La2C (P4/mmm)

La2C was derived from La2O (P4/mmm) by replacing O by C.

PBEsol: plane-wave DFT (our DFT code), gave the structure
SevenNet-0: machine-learned potential, relaxed for itself

Computing times, on virtual CPUs of a shared AMD EPYC server
Method | k-points | One run
PBEsol (our DFT code) | 10×10×7 | 16 s on 1 CPU
r2SCAN (our DFT code) | 10×10×7 | 18 s on 1 CPU
TM (VASP) | 10×10×7 | not given
HSE06 (our DFT code) | 8×8×6 | 43 s on 2 CPUs
SevenNet-0 | n/a | under 1 s on 1 CPU
One run is the wall time to compute the 3-atom cell from scratch, at fixed geometry with those k-points, plus any analysis of its bands, orbitals and charges, which differs between methods.

A machine-learned potential finds that this structure, once disturbed, distorts and gains at least 55 meV per atom. PBEsol: This metal's phonons change too much with the k-mesh or smearing to give. The formation energy's elemental references include diamond-cubic C. The plasma energy is the unscreened one, from the bands' slopes on the Fermi surface, which was sampled on a fine grid of its own, and not on the k-mesh. It is not the plasmon's energy, which is shifted by transitions between bands. Among metals that have been measured, Drude fits to optical data mostly come within 10% of such values for simple and noble metals. They are up to about 40% lower for transition metals and their compounds, and lower still for strongly correlated ones. The mean over directions is a root mean square. The product ρλ of resistivity and mean free path follows from the Fermi surface alone, which was sampled on a fine grid of its own, and not on the k-mesh. It assumes one mean free path λ for all electrons, and gives neither ρ nor λ by itself. The smaller it is, the less resistivity a thin film's or wire's surfaces add. As a guide to real films it is rough: among metals that have been measured, fits to resistivity against thickness match it for some, and are larger for most, at times tenfold. The mean over directions is a harmonic one.

The crystal is tetragonal (P4/mmm). Its primitive cell in extended XYZ format, in Å:
3
Lattice="3.8206 0 0 0 3.8206 0 0 0 5.1594" pbc="T T T"
C 0 0 2.58
La 0 0 0
La 1.91 1.91 2.58

At 0 K, PBEsol finds it unstable, with imaginary vibration at the zone centre (down to 144i cm⁻¹). In PBEsol it is unstable against its elements.

Property | Method and value
Formation energy (eV/atom) | PBEsol gives 0.082, SevenNet-0 gives 0.023
Volume per atom (Å³) | PBEsol gives 25.10, SevenNet-0 gives 26.13
Drude plasma energy (mean over directions), in eV | PBEsol gives 3.90
Resistivity times mean free path, ρλ (mean over directions), in 10⁻¹⁶ Ω m² | PBEsol gives 13.7

It has no band gap in PBEsol, and the states at the Fermi level are mainly La d and C p. It has none in HSE06 either. r2SCAN in our DFT code disagrees on the resistivity times mean free path, ρλ (mean over directions), giving 18.3 × 10⁻¹⁶ Ω m².